La2AsSe (R-3m)

The starting structure is a calculated one from the Alexandria database (agm003186241).

r2SCAN: meta-GGA DFT (our DFT code), gave the structure
PBEsol: plane-wave DFT (our DFT code), relaxed for itself

Computing times, on virtual CPUs of a shared AMD EPYC server
Method | k-points | One run
r2SCAN (our DFT code) | 11×11×11 | 52 s on 1 CPU
PBEsol (our DFT code) | 11×11×11 | 44 s on 1 CPU
OFR2 (VASP) | 11×11×11 | not given
r2SCAN+D3(BJ)-ATM (our DFT code) | 11×11×11 | 46 s on 1 CPU
HSE06 (our DFT code) | 9×9×9 | 39 s on 8 CPUs
One run is the wall time to compute the 4-atom cell from scratch, at fixed geometry with those k-points, plus any analysis of its bands, orbitals and charges, which differs between methods.

The plasma energy is the unscreened one, from the bands' slopes on the Fermi surface, which was sampled on a fine grid of its own, and not on the k-mesh. It is not the plasmon's energy, which is shifted by transitions between bands. Among metals that have been measured, Drude fits to optical data mostly come within 10% of such values for simple and noble metals. They are up to about 40% lower for transition metals and their compounds, and lower still for strongly correlated ones. The mean over directions is a root mean square. The resistivity is only the part that phonons cause in a perfect, ordered crystal, by the Boltzmann equation with harmonic phonons and no thermal expansion. In tests, half of 74 compounds measured 1.1 to 2 times r2SCAN's value, or 1.2 to 2.1 times PBEsol's, in part from their defects. A quarter measured more, carbides often several times as much, and a few about a third less than was computed. The mean over directions is the inverse of the mean conductivity, and is near a polycrystal's value.

The crystal is trigonal (R-3m). Its primitive cell in extended XYZ format, in Å:
4
Lattice="-2.175 3.7672 0 2.175 3.7672 0 -2.175 -1.2557 -7.1168" pbc="T T T"
As 0 0 0
Se -2.175 1.256 -3.558
La 0 2.511 -1.714
La -2.175 3.767 -5.403

At 0 K, r2SCAN finds no imaginary vibration in a supercell of 256 atoms.

Method | Formation energy (eV/atom) | Volume per atom (Å³) | Resistivity from phonons at 300 K (mean over directions), in μΩ cm | Drude plasma energy (mean over directions), in eV
r2SCAN | −2.110 | 29.16 | 19.5 | 4.25
PBEsol | −1.833 | 27.94 | 17.9 | 4.27

It has no band gap in r2SCAN, and the states at the Fermi level are mainly La d. It has none in HSE06 either.